Relaxed structures: CrNi5

Films of CrNi5 with (10-10) faces were cut to different thicknesses. Each has the bulk's composition, and bare surfaces. Indices refer to the conventional cell of the ordered crystal (P-62m). On the hexagonal axes of the simpler crystal in which Cr and Ni aren't told apart, (10-10) is of the type {11-20}. The in-plane lattice was held at the bulk's, and all atoms relaxed.

The (10-10) surface of CrNi5 (P-62m), 3.7 Å film, spin-polarized, relaxed in PBEsol:
6
Lattice="4.2528 0 0 0 3.9896 0 0 0 15.4552" pbc="T T F"
Ni 2.805 1.995 6.547
Ni 0.021 0 6.554
Cr 2.163 0 7.728
Ni 0.691 1.995 7.728
Ni 0.021 0 8.901
Ni 2.805 1.995 8.908

The (10-10) surface of CrNi5 (P-62m), 3.7 Å film, spin-polarized, relaxed in r2SCAN (doubtful):
6
Lattice="4.3049 0 0 0 4.0734 0 0 0 15.4552" pbc="T T F"
Ni 2.923 2.037 6.547
Ni 4.252 0 6.562
Cr 2.131 0 7.728
Ni 0.739 2.037 7.728
Ni 4.252 0 8.893
Ni 2.923 2.037 8.908

The (10-10) surface of CrNi5 (P-62m), 7.4 Å film, spin-polarized, relaxed in PBEsol:
12
Lattice="4.2528 0 0 0 3.9896 0 0 0 19.1381" pbc="T T F"
Ni 0.022 0 6.541
Ni 2.821 1.995 6.59
Cr 2.123 0 7.74
Ni 0.705 1.995 7.684
Ni 4.252 0 8.951
Ni 2.835 1.995 8.987
Ni 2.125 0 10.188
Ni 0.709 1.995 10.151
Cr 4.249 0 11.398
Ni 2.831 1.995 11.454
Ni 0.695 1.995 12.548
Ni 2.149 0 12.597

The (10-10) surface of CrNi5 (P-62m), 7.4 Å film, spin-polarized, relaxed in r2SCAN (doubtful):
12
Lattice="4.3049 0 0 0 4.0734 0 0 0 19.1381" pbc="T T F"
Ni 0.013 0 6.504
Ni 2.825 2.037 6.497
Ni 0.66 2.037 7.626
Cr 2.188 0 7.687
Ni 0.03 0 8.922
Ni 2.894 2.037 8.989
Ni 0.741 2.037 10.149
Ni 2.182 0 10.216
Cr 0.036 0 11.451
Ni 2.813 2.037 11.512
Ni 2.166 0 12.634
Ni 0.672 2.037 12.641

The (10-10) surface of CrNi5 (P-62m), 11.0 Å film, spin-polarized, relaxed in PBEsol:
18
Lattice="4.2528 0 0 0 3.9896 0 0 0 22.8209" pbc="T T F"
Ni 0.029 0 6.532
Ni 2.81 1.995 6.575
Cr 2.136 0 7.719
Ni 0.695 1.995 7.686
Ni 0 0 8.956
Ni 2.833 1.995 8.983
Ni 2.125 0 10.188
Ni 0.711 1.995 10.181
Cr 0 0 11.41
Ni 2.84 1.995 11.41
Ni 2.125 0 12.633
Ni 0.711 1.995 12.64
Ni 2.833 1.995 13.838
Ni 0 0 13.865
Cr 2.136 0 15.102
Ni 0.695 1.995 15.135
Ni 2.81 1.995 16.246
Ni 0.029 0 16.289

The (10-10) surface of CrNi5 (P-62m), 11.0 Å film, spin-polarized, relaxed in r2SCAN (doubtful):
18
Lattice="4.3049 0 0 0 4.0734 0 0 0 22.8209" pbc="T T F"
Ni 0.001 0 6.484
Ni 2.818 2.037 6.462
Ni 0.657 2.037 7.587
Cr 2.173 0 7.678
Ni 0.018 0 8.904
Ni 2.893 2.037 8.952
Ni 0.753 2.037 10.112
Ni 2.177 0 10.165
Cr 0.025 0 11.41
Ni 2.826 2.037 11.41
Ni 2.177 0 12.656
Ni 0.753 2.037 12.709
Ni 0.018 0 13.917
Ni 2.893 2.037 13.869
Cr 2.173 0 15.143
Ni 0.657 2.037 15.234
Ni 0.001 0 16.337
Ni 2.818 2.037 16.359

The (10-10) surface of CrNi5 (P-62m), 14.7 Å film, spin-polarized, relaxed in PBEsol:
24
Lattice="4.2528 0 0 0 3.9896 0 0 0 26.5037" pbc="T T F"
Ni 0.029 0 6.534
Ni 2.813 1.995 6.581
Cr 2.135 0 7.72
Ni 0.698 1.995 7.686
Ni 0.001 0 8.954
Ni 2.834 1.995 8.986
Ni 2.126 0 10.189
Ni 0.71 1.995 10.183
Cr 4.251 0 11.399
Ni 2.838 1.995 11.417
Ni 2.121 0 12.64
Ni 0.708 1.995 12.638
Ni 4.248 0 13.864
Ni 2.835 1.995 13.865
Cr 2.124 0 15.104
Ni 0.712 1.995 15.087
Ni 0 0 16.315
Ni 2.836 1.995 16.321
Ni 2.127 0 17.55
Ni 0.707 1.995 17.518
Cr 0.009 0 18.784
Ni 2.824 1.995 18.817
Ni 0.687 1.995 19.922
Ni 2.156 0 19.97

The (10-10) surface of CrNi5 (P-62m), 14.7 Å film, spin-polarized, relaxed in r2SCAN (doubtful):
24
Lattice="4.3049 0 0 0 4.0734 0 0 0 26.5037" pbc="T T F"
Ni 2.813 2.037 6.443
Ni 4.296 0 6.465
Ni 0.652 2.037 7.564
Cr 2.164 0 7.667
Ni 0.012 0 8.886
Ni 2.894 2.037 8.933
Ni 0.754 2.037 10.084
Ni 2.174 0 10.151
Cr 0.018 0 11.397
Ni 2.83 2.037 11.387
Ni 2.169 0 12.635
Ni 0.75 2.037 12.662
Ni 2.903 2.037 13.841
Ni 0.016 0 13.868
Cr 2.17 0 15.107
Ni 0.677 2.037 15.117
Ni 0.022 0 16.353
Ni 2.906 2.037 16.42
Ni 2.164 0 17.618
Ni 0.741 2.037 17.571
Cr 0.011 0 18.837
Ni 2.804 2.037 18.939
Ni 2.143 0 20.039
Ni 0.66 2.037 20.061
